Relaxed structures: Ti2Ni2Al

Films of Ti2Ni2Al were cut with (100) or (101) faces. Each has the bulk's composition, and bare surfaces. Indices refer to the conventional cell of the ordered crystal (P4/mbm). The in-plane lattice was held at the bulk's, and all atoms relaxed.

The (101) surface of Ti2Ni2Al (P4/mbm), 9.6 Å film, relaxed in r2SCAN:
35
Lattice="6.7466 0 0 0 7.395 0 0 0 22.1888" pbc="T T F"
Ti 5.632 2.014 6.637
Ni 2.326 6.376 6.627
Al 6.723 6.866 7.081
Ni 4.334 0.22 7.235
Ti 1.255 4.351 7.557
Ni 0.879 1.738 7.909
Ti 4.463 5.248 7.947
Al 3.333 2.47 8.333
Ni 5.874 3.382 8.45
Ti 2.276 7.208 8.753
Ti 5.516 0.884 9.285
Ni 2.523 4.703 9.499
Al 6.729 5.575 9.732
Ti 1.033 2.904 10.161
Ni 4.241 6.294 10.173
Ni 0.852 0.476 10.592
Ti 4.598 3.802 10.603
Al 3.373 1.213 11.094
Ni 5.895 1.949 11.597
Ti 2.149 6.018 11.585
Ni 2.506 3.527 12.016
Ti 5.714 6.916 12.028
Al 0.018 4.245 12.457
Ni 4.223 5.117 12.69
Ti 1.231 1.541 12.904
Ti 4.47 2.612 13.436
Ni 0.873 6.438 13.739
Al 3.413 7.35 13.856
Ti 2.283 4.572 14.242
Ni 5.867 0.687 14.28
Ti 5.492 5.469 14.632
Ni 2.413 2.205 14.954
Al 0.024 2.954 15.108
Ti 1.114 0.411 15.552
Ni 4.421 3.445 15.562

The (101) surface of Ti2Ni2Al (P4/mbm), 9.6 Å film, relaxed in PBEsol:
35
Lattice="6.7156 0 0 0 7.3616 0 0 0 22.1888" pbc="T T F"
Ni 2.329 6.316 6.643
Ti 5.61 2.008 6.658
Al 6.696 6.825 7.095
Ni 4.308 0.211 7.246
Ti 1.254 4.318 7.576
Ni 0.877 1.722 7.936
Ti 4.446 5.213 7.958
Al 3.318 2.455 8.333
Ni 5.853 3.355 8.48
Ti 2.275 7.169 8.764
Ti 5.486 0.876 9.289
Ni 2.515 4.68 9.508
Al 6.701 5.548 9.735
Ti 1.022 2.891 10.174
Ni 4.219 6.26 10.18
Ni 0.848 0.477 10.588
Ti 4.581 3.78 10.603
Al 3.358 1.207 11.094
Ni 5.867 1.937 11.6
Ti 2.134 5.996 11.586
Ni 2.497 3.516 12.009
Ti 5.694 6.885 12.015
Al 0.015 4.228 12.454
Ni 4.2 5.096 12.681
Ti 1.23 1.539 12.899
Ti 4.44 2.606 13.424
Ni 0.862 6.421 13.709
Al 3.398 7.321 13.855
Ti 2.27 4.563 14.231
Ni 5.838 0.692 14.253
Ti 5.462 5.458 14.613
Ni 2.408 2.203 14.943
Al 0.02 2.951 15.094
Ti 1.105 0.406 15.531
Ni 4.387 3.46 15.546
